Relaxed structures: Sc3InN4

One point defect at a time was put into Sc3InN4: N vacancy (site 2 of 3); Sc vacancy (site 2 of 2); In vacancy. The perfect cell has 32 atoms. Its lattice was held, and the atoms relaxed.

Sc3InN4 (Pmmm), relaxed in LDA:
{"group": "Pmmm", "cell": {"a": 3.173, "b": 4.482, "c": 6.308}, "sites": [["In", "1a", 0, 0, 0], ["N", "1e", 0, 0.5, 0], ["N", "1g", 0, 0.5, 0.5], ["N", "2s", 0.5, 0, 0.262], ["Sc", "1c", 0, 0, 0.5], ["Sc", "2t", 0.5, 0.5, 0.2515]]}

A neutral N vacancy (site 2 of 3) in Sc3InN4 (Pmmm), 32-atom cell, relaxed in LDA:
{"group": "Fmmm", "cell": {"a": 8.963, "b": 12.615, "c": 12.692}, "sites": [["In", "8d", 0.25, 0, 0.25], ["In", "8g", 0.2342, 0, 0], ["N", "4b", 0, 0, 0.5], ["N", "8c", 0, 0.25, 0.25], ["N", "8h", 0, 0.2492, 0], ["N", "8i", 0, 0, 0.249], ["N", "32p", 0.2481, 0.1307, 0.1251], ["Sc", "8e", 0.25, 0.25, 0], ["Sc", "8f", 0.25, 0.25, 0.25], ["Sc", "16m", 0, 0.1232, 0.3777], ["Sc", "16m", 0, 0.132, 0.1311]]}

A neutral Sc vacancy (site 2 of 2) in Sc3InN4 (Pmmm), 32-atom cell, spin-polarized, relaxed in LDA:
{"group": "Fmm2", "cell": {"a": 8.963, "b": 12.692, "c": 12.615}, "sites": [["In", "16e", 0.2462, 0.1227, 0.3724], ["N", "8b", 0.25, 0.25, 0.0064], ["N", "8b", 0.25, 0.25, 0.2438], ["N", "8c", 0, 0.1247, 0.8749], ["N", "8c", 0, 0.1252, 0.625], ["N", "8c", 0, 0.1323, 0.1179], ["N", "8c", 0, 0.1328, 0.3829], ["N", "8d", 0.2349, 0, 0.7433], ["N", "8d", 0.2499, 0, 0.0062], ["Sc", "4a", 0, 0, 0.0051], ["Sc", "4a", 0, 0, 0.4959], ["Sc", "4a", 0, 0, 0.7493], ["Sc", "8c", 0, 0.2459, 0.25], ["Sc", "8c", 0, 0.2496, 0.0013], ["Sc", "16e", 0.247, 0.1233, 0.1268]]}

A neutral In vacancy in Sc3InN4 (Pmmm), 32-atom cell, spin-polarized, relaxed in LDA:
{"group": "Fmmm", "cell": {"a": 8.963, "b": 12.615, "c": 12.692}, "sites": [["In", "4b", 0, 0, 0.5], ["In", "8i", 0, 0, 0.2413], ["N", "8d", 0.25, 0, 0.25], ["N", "8e", 0.25, 0.25, 0], ["N", "8f", 0.25, 0.25, 0.25], ["N", "8g", 0.2433, 0, 0.5], ["N", "16m", 0, 0.1312, 0.3745], ["N", "16m", 0, 0.1363, 0.1279], ["Sc", "8c", 0, 0.25, 0.25], ["Sc", "8h", 0, 0.2461, 0], ["Sc", "32p", 0.2471, 0.1241, 0.1231]]}
